Relaxed structures: Ru6GeSi5

In Ru6GeSi5, one Ru atom in 12 (14-fold site) was replaced by Mn, Co or Ag. All runs used one cell of 24 atoms, in which the atoms and the lattice relaxed.

Ru6GeSi5 (Pmmm), relaxed in r2SCAN:
{"group": "Pmmm", "cell": {"a": 2.928, "b": 5.862, "c": 8.787}, "sites": [["Ge", "1f", 0.5, 0.5, 0], ["Ru", "2n", 0, 0.2497, 0.5], ["Ru", "4u", 0, 0.246, 0.1703], ["Si", "1b", 0.5, 0, 0], ["Si", "2s", 0.5, 0, 0.3338], ["Si", "2t", 0.5, 0.5, 0.3354]]}

Ru6GeSi5 (Pmmm), relaxed in PBEsol:
{"group": "Pmmm", "cell": {"a": 2.925, "b": 5.854, "c": 8.773}, "sites": [["Ge", "1f", 0.5, 0.5, 0], ["Ru", "2n", 0, 0.2497, 0.5], ["Ru", "4u", 0, 0.246, 0.1702], ["Si", "1b", 0.5, 0, 0], ["Si", "2s", 0.5, 0, 0.3339], ["Si", "2t", 0.5, 0.5, 0.3351]]}

Ru6GeSi5 (Pmmm), relaxed in HSE06:
{"group": "Pmmm", "cell": {"a": 2.916, "b": 5.837, "c": 8.748}, "sites": [["Ge", "1f", 0.5, 0.5, 0], ["Ru", "2n", 0, 0.2497, 0.5], ["Ru", "4u", 0, 0.246, 0.1702], ["Si", "1b", 0.5, 0, 0], ["Si", "2s", 0.5, 0, 0.3338], ["Si", "2t", 0.5, 0.5, 0.3353]]}

Mn substituting for Ru (14-fold site) in Ru6GeSi5 (Pmmm), 1 in 12, relaxed in r2SCAN:
24
Lattice="5.8316 0 0 0 -5.8387 -0.0054 -2.9158 -0.0081 -8.7593" pbc="T T T"
Ru 0 -4.403 -7.278
Ru 2.916 -4.399 -7.289
Ru 0 -1.439 -7.256
Ru 2.916 -1.438 -7.268
Si -1.457 -5.829 -5.841
Si 1.457 -5.829 -5.841
Si -1.456 -2.934 -5.825
Si 1.456 -2.934 -5.825
Ru 0 -4.384 -4.373
Ru 2.916 -4.383 -4.383
Ru 0 -1.463 -4.375
Ru 2.916 -1.46 -4.383
Si 1.49 -2.888 -2.909
Si 4.342 -2.888 -2.909
Si 1.492 -0.041 -2.889
Si 4.34 -0.041 -2.889
Ru 0 -4.404 -1.498
Ru 2.916 -4.419 -1.498
Mn 2.916 -1.459 -1.483
Ru 0 -1.438 -1.492
Ge 1.484 -2.886 -0.038
Ge 4.347 -2.886 -0.038
Si 1.492 -0.032 -0.038
Si 4.339 -0.032 -0.038

Mn substituting for Ru (14-fold site) in Ru6GeSi5 (Pmmm), 1 in 12, relaxed in PBEsol:
24
Lattice="5.8252 0 0 0 -5.8307 -0.0053 -2.9126 -0.0079 -8.745" pbc="T T T"
Ru 0 -4.397 -7.267
Ru 2.913 -4.392 -7.279
Ru 2.913 -1.436 -7.26
Ru 0 -1.438 -7.243
Si -1.456 -5.822 -5.83
Si 1.456 -5.822 -5.83
Si -1.455 -2.929 -5.818
Si 1.455 -2.929 -5.818
Ru 0 -4.378 -4.365
Ru 2.913 -4.378 -4.376
Ru 0 -1.461 -4.367
Ru 2.913 -1.459 -4.378
Si 1.486 -2.886 -2.903
Si 4.339 -2.886 -2.903
Si 1.487 -0.038 -2.887
Si 4.338 -0.038 -2.887
Ru 0 -4.398 -1.494
Ru 2.913 -4.413 -1.495
Mn 2.913 -1.457 -1.479
Ru 0 -1.435 -1.489
Ge 1.482 -2.884 -0.036
Ge 4.343 -2.884 -0.036
Si 1.488 -0.029 -0.035
Si 4.338 -0.029 -0.035

Mn substituting for Ru (14-fold site) in Ru6GeSi5 (Pmmm), 1 in 12, relaxed in HSE06:
24
Lattice="5.8058 0 0 0 -5.8125 -0.0072 -2.9029 -0.0107 -8.7249" pbc="T T T"
Ru 0 -4.387 -7.25
Ru 2.903 -4.38 -7.259
Ru 0 -1.437 -7.23
Ru 2.903 -1.433 -7.241
Si -1.451 -5.806 -5.819
Si 1.451 -5.806 -5.819
Si -1.45 -2.921 -5.803
Si 1.45 -2.921 -5.803
Ru 0 -4.366 -4.36
Ru 2.903 -4.367 -4.368
Ru 0 -1.457 -4.358
Ru 2.903 -1.458 -4.365
Si 1.485 -2.874 -2.896
Si 4.321 -2.874 -2.896
Si 1.487 -0.043 -2.875
Si 4.319 -0.043 -2.875
Ru 0 -4.386 -1.492
Ru 2.903 -4.396 -1.493
Ru 0 -1.433 -1.486
Mn 2.903 -1.447 -1.479
Ge 1.479 -2.872 -0.04
Ge 4.327 -2.872 -0.04
Si 1.487 -0.033 -0.041
Si 4.319 -0.033 -0.041

Co substituting for Ru (14-fold site) in Ru6GeSi5 (Pmmm), 1 in 12, relaxed in r2SCAN:
24
Lattice="5.8411 0 0 0 -5.8482 -0.0057 -2.9205 -0.0086 -8.7565" pbc="T T T"
Ru 0 -4.414 -7.286
Ru 2.921 -4.412 -7.27
Ru 0 -1.44 -7.279
Ru 2.921 -1.443 -7.267
Si -1.46 -5.843 -5.84
Si 1.46 -5.843 -5.84
Si -1.46 -2.94 -5.823
Si 1.46 -2.94 -5.823
Ru 0 -4.395 -4.382
Ru 2.921 -4.395 -4.366
Ru 0 -1.467 -4.371
Ru 2.921 -1.467 -4.353
Si 1.475 -2.916 -2.931
Si 4.366 -2.916 -2.931
Si 1.476 -0.022 -2.911
Si 4.366 -0.022 -2.911
Ru 0 -4.412 -1.496
Ru 2.921 -4.433 -1.493
Ru 0 -1.436 -1.49
Co 2.921 -1.438 -1.507
Ge 1.478 -2.902 -0.022
Ge 4.363 -2.902 -0.022
Si 1.472 -0.009 -0.006
Si 4.37 -0.009 -0.006

Co substituting for Ru (14-fold site) in Ru6GeSi5 (Pmmm), 1 in 12, relaxed in PBEsol:
24
Lattice="5.8333 0 0 0 -5.8389 -0.0056 -2.9167 -0.0084 -8.7457" pbc="T T T"
Ru 0 -4.407 -7.278
Ru 2.917 -4.404 -7.263
Ru 0 -1.439 -7.269
Ru 2.917 -1.441 -7.26
Si -1.458 -5.834 -5.831
Si 1.458 -5.834 -5.831
Si -1.458 -2.935 -5.819
Si 1.458 -2.935 -5.819
Ru 0 -4.387 -4.377
Ru 2.917 -4.387 -4.36
Ru 0 -1.465 -4.365
Ru 2.917 -1.465 -4.35
Si 1.472 -2.912 -2.925
Si 4.361 -2.912 -2.925
Si 1.473 -0.021 -2.909
Si 4.361 -0.021 -2.909
Ru 0 -4.404 -1.492
Ru 2.917 -4.425 -1.49
Ru 0 -1.435 -1.487
Co 2.917 -1.437 -1.503
Ge 1.476 -2.899 -0.022
Ge 4.357 -2.899 -0.022
Si 1.469 -0.008 -0.006
Si 4.364 -0.008 -0.006

Co substituting for Ru (14-fold site) in Ru6GeSi5 (Pmmm), 1 in 12, relaxed in HSE06:
24
Lattice="5.8202 0 0 0 -5.8217 -0.0074 -2.9101 -0.011 -8.7224" pbc="T T T"
Si -1.451 -0.012 -8.721
Si 1.451 -0.012 -8.721
Ru 0 -4.396 -7.26
Ru 0 -1.435 -7.265
Ru 2.91 -4.393 -7.242
Ru 2.91 -1.438 -7.239
Si -1.455 -5.82 -5.819
Si 1.455 -5.82 -5.819
Si -1.455 -2.926 -5.803
Si 1.455 -2.926 -5.803
Ru 0 -4.375 -4.369
Ru 0 -1.46 -4.358
Ru 2.91 -4.377 -4.35
Ru 2.91 -1.462 -4.322
Si 1.462 -2.912 -2.927
Si 4.358 -2.912 -2.927
Si 1.464 -0.017 -2.905
Si 4.356 -0.017 -2.905
Ru 0 -4.392 -1.49
Ru 2.91 -4.414 -1.487
Ru 0 -1.432 -1.485
Co 2.91 -1.432 -1.494
Ge 1.468 -2.894 -0.018
Ge 4.352 -2.894 -0.018

Ag substituting for Ru (14-fold site) in Ru6GeSi5 (Pmmm), 1 in 12, relaxed in r2SCAN:
24
Lattice="5.8888 0 0 0 -5.9023 -0.0093 -2.9444 -0.014 -8.877" pbc="T T T"
Ge -1.485 -2.987 -8.851
Ge 1.485 -2.987 -8.851
Si -1.512 -5.876 -8.824
Si 1.512 -5.876 -8.824
Ru 0 -4.467 -7.364
Ru 2.944 -1.457 -7.37
Ru 2.944 -4.456 -7.349
Ru 0 -1.464 -7.317
Si -1.476 -2.939 -5.905
Si 1.476 -2.939 -5.905
Si -1.477 -0.031 -5.915
Si 1.477 -0.031 -5.915
Ru 0 -4.437 -4.473
Ru 2.944 -4.443 -4.451
Ru 2.944 -1.489 -4.453
Ru 0 -1.485 -4.417
Si 1.421 -5.86 -3.023
Si 4.468 -5.86 -3.023
Si 1.431 -3.013 -3.027
Si 4.458 -3.013 -3.027
Ru 2.944 -4.488 -1.532
Ru 0 -4.45 -1.52
Ru 0 -1.431 -1.514
Ag 2.944 -1.449 -1.547

Ag substituting for Ru (14-fold site) in Ru6GeSi5 (Pmmm), 1 in 12, relaxed in PBEsol:
24
Lattice="5.879 0 0 0 -5.8932 -0.0073 -2.9395 -0.011 -8.8541" pbc="T T T"
Si -1.508 -5.865 -8.803
Si 1.508 -5.865 -8.803
Ge -1.484 -2.98 -8.829
Ge 1.484 -2.98 -8.829
Ru 2.94 -1.455 -7.352
Ru 0 -4.456 -7.346
Ru 2.94 -4.447 -7.327
Ru 0 -1.458 -7.308
Si -1.472 -2.936 -5.892
Si 1.472 -2.936 -5.892
Si -1.474 -0.025 -5.899
Si 1.474 -0.025 -5.899
Ru 0 -4.428 -4.46
Ru 2.94 -4.432 -4.434
Ru 0 -1.482 -4.409
Ru 2.939 -1.484 -4.437
Si 1.423 -5.853 -3.013
Si 4.456 -5.853 -3.013
Si 1.43 -3.002 -3.013
Si 4.449 -3.002 -3.013
Ru 2.94 -4.478 -1.522
Ru 0 -4.445 -1.513
Ru 0 -1.435 -1.51
Ag 2.94 -1.447 -1.536

Ag substituting for Ru (14-fold site) in Ru6GeSi5 (Pmmm), 1 in 12, relaxed in HSE06:
24
Lattice="5.8619 0 0 0 -5.8709 -0.0121 -2.9309 -0.0181 -8.8637" pbc="T T T"
Si -1.505 -5.847 -8.811
Si 1.505 -5.847 -8.811
Ge -1.479 -2.971 -8.835
Ge 1.479 -2.971 -8.835
Ru 0 -4.446 -7.355
Ru 2.931 -1.451 -7.365
Ru 2.931 -4.435 -7.342
Ru 0 -1.462 -7.296
Si -1.469 -2.926 -5.899
Si 1.469 -2.926 -5.899
Si -1.47 -0.034 -5.906
Si 1.47 -0.034 -5.906
Ru 0 -4.417 -4.464
Ru 2.931 -1.489 -4.457
Ru 2.931 -4.425 -4.445
Ru 0 -1.481 -4.404
Si 1.413 -5.831 -3.024
Si 4.449 -5.831 -3.024
Si 1.424 -2.999 -3.03
Si 4.438 -2.999 -3.03
Ag 2.931 -1.447 -1.552
Ru 2.931 -4.463 -1.529
Ru 0 -4.422 -1.52
Ru 0 -1.421 -1.509
